Crystal record: Na2ZnPbO4 (C2221)

Na2ZnPbO4 was modelled from Na2ZnGeO4 (C2221; itself made from LiAlO2 by substitution) by replacing Ge by Pb.

The geometry is from PBEsol (VASP, 520 eV cutoff) under symmetry constraints. Single-point runs followed with the hybrid HSE06@PBE (GPAW). Values from the machine-learned potential MACE-MPA-0+D3(BJ) follow a separate relaxation.

Computing times, on virtual CPUs of a shared server
Method | k-points | One run
PBEsol (VASP) | 5×5×4 | not given
r2SCAN (VASP) | 5×5×4 | not given
HSE06@PBE (GPAW) | 3×3×2 | 6.2 min on 6 CPUs
MACE-MPA-0+D3(BJ) | n/a | under 1 s on 1 CPU
One run is the wall time to compute the 16-atom cell from scratch, at fixed geometry with those k-points, plus any analysis of its bands, orbitals and charges, which differs between methods.

Spin-orbit coupling is left out of the properties listed below, though the crystal holds Pb.

data_Na2ZnPbO4
_symmetry_space_group_name_H-M 'C2221'
_symmetry_Int_Tables_number 20
_cell_length_a 8.047
_cell_length_b 8.241
_cell_length_c 7.558
_cell_angle_alpha 90
_cell_angle_beta 90
_cell_angle_gamma 90
loop_
_atom_site_label
_atom_site_fract_x
_atom_site_fract_y
_atom_site_fract_z
O1 0.3063 0.018 0.2246
O2 0.0321 0.8172 0.019
Na1 0 0.2976 0.25
Na2 0.8129 0 0
Zn1 0.1909 0 0
Pb1 0 0.687 0.25

Property | Method and value
Band gap (eV) | PBEsol gives 0.82, HSE06@PBE gives 2.33
Formation energy (eV/atom) | PBEsol gives −1.313, MACE-MPA-0+D3(BJ) gives −1.450
Volume per atom (Å³) | PBEsol gives 15.66, MACE-MPA-0+D3(BJ) gives 15.84
Bulk modulus (GPa) | MACE-MPA-0+D3(BJ) gives 59

In PBEsol the gap is direct; the valence edge is mainly O p. PBE+D3 in the program Quantum ESPRESSO has no result, as its relaxation didn't settle in 14 steps. Local-orbital revPBE+D3(BJ) in the program CP2K has no result, as its relaxation didn't settle in 14 steps.

At 0 K, MACE-MPA-0+D3(BJ) finds no imaginary vibration in a supercell of 64 atoms.